Tetragonal Ca5Fe2Cd from first principles

The starting structure is that of Ca5Cu2Cd (I4/mcm), with Cu replaced by Fe.

Method
VASP relaxed the atoms and the lattice in PBE, with PBE PAW potentials (Ca_pv, Fe_pv, Cd), a 520 eV cutoff, Gaussian smearing of 0.1 eV and 5×5×5 k-points along the computed cell's own vectors. The spins are collinear and spin–orbit coupling is left out, so no moment has an orbital part. An atom's moment is the part within a sphere round it, so the atoms' moments needn't add up to the cell's. In a test, such moments on V to Ni lay typically 0.2 to 0.4 μB from measured ordered moments. In a test, a search of spin orders like the one below ended with antiparallel spins for three in four known antiferromagnets, and with parallel ones for seven in eight ferromagnets.

Computing times, on virtual CPUs of a shared Intel Xeon server
Method | k-points | Work | Runs | Total CPU time
PBE (VASP) | 5×5×5 | 1 cell of 16 atoms, relaxed | 4 | 15 h
A total includes any relaxation, mostly from another method's geometry, and further runs for band edges, spin states, other properties or references, whose cells and meshes can differ.

The PBE formation energy is against the pure elements, each relaxed by the same method, and has no fitted corrections. In a test on known compounds, such values lay typically 0.05 eV per atom from measured enthalpies, and over 0.18 in one case of ten.

Structure
The crystal is tetragonal, I4/mcm (No. 140), with a = 7.832 Å, c = 15.251 Å. These and the sites are of the conventional cell, and the computed one has 16 atoms.

Element | Site | Position | Spin moment in PBE (μB)
Ca | 16l | 0.1721, 0.3279, 0.1387 | −0.07
Ca | 4c | 0, 0, 0 | −0.06
Fe | 8h | 0.4026, 0.0974, 0 | 2.36
Cd | 4a | 0, 0, 1/4 | 0.02

Results
Property | Method and value
Net spin moment of the 16-atom cell | PBE gives 8.74 μB
Formation energy | PBE gives 0.095 eV/atom
Volume | PBE gives 29.24 Å³ per atom

In PBE the state given has parallel spins, and no gap or one of under 0.1 eV. Its spins started with sizes of 3 μB on Fe. The crystal was first relaxed from a start with parallel spins, and two other patterns of signs were then tried at that geometry. The first state is the one given. The nearest other had antiparallel spins that cancel, and lay 35 meV per atom of Fe above it. An order that wasn't tried may lie lower. The relaxation kept the symmetry of the atoms and their starting spins. Any distortions of under 0.02 Å were then averaged out.

As the formation energy is positive, the crystal is unstable against its elements in this method.